Relaxed structures: LaO

In LaO, one O atom in 16 was replaced by N or F. All runs used one cell of 32 atoms, in which the atoms and the lattice relaxed.

LaO (Fm-3m), relaxed in PBEsol (Quantum ESPRESSO):
{"group": "Fm-3m", "cell": {"a": 5.098}, "sites": [["La", "4a", 0, 0, 0], ["O", "4b", 0, 0, 0.5]]}

N substituting for O in LaO (Fm-3m), 1 in 16, relaxed in PBEsol (Quantum ESPRESSO):
{"group": "Im-3m", "cell": {"a": 10.215}, "sites": [["La", "8c", 0.25, 0.25, 0.25], ["La", "12d", 0, 0.25, 0.5], ["La", "12e", 0, 0, 0.2487], ["N", "2a", 0, 0, 0], ["O", "6b", 0, 0, 0.5], ["O", "24h", 0, 0.2502, 0.2502]]}

F substituting for O in LaO (Fm-3m), 1 in 16, relaxed in PBEsol (Quantum ESPRESSO):
{"group": "Im-3m", "cell": {"a": 10.203}, "sites": [["F", "2a", 0, 0, 0], ["La", "8c", 0.25, 0.25, 0.25], ["La", "12d", 0, 0.25, 0.5], ["La", "12e", 0, 0, 0.2565], ["O", "6b", 0, 0, 0.5], ["O", "24h", 0, 0.25, 0.25]]}
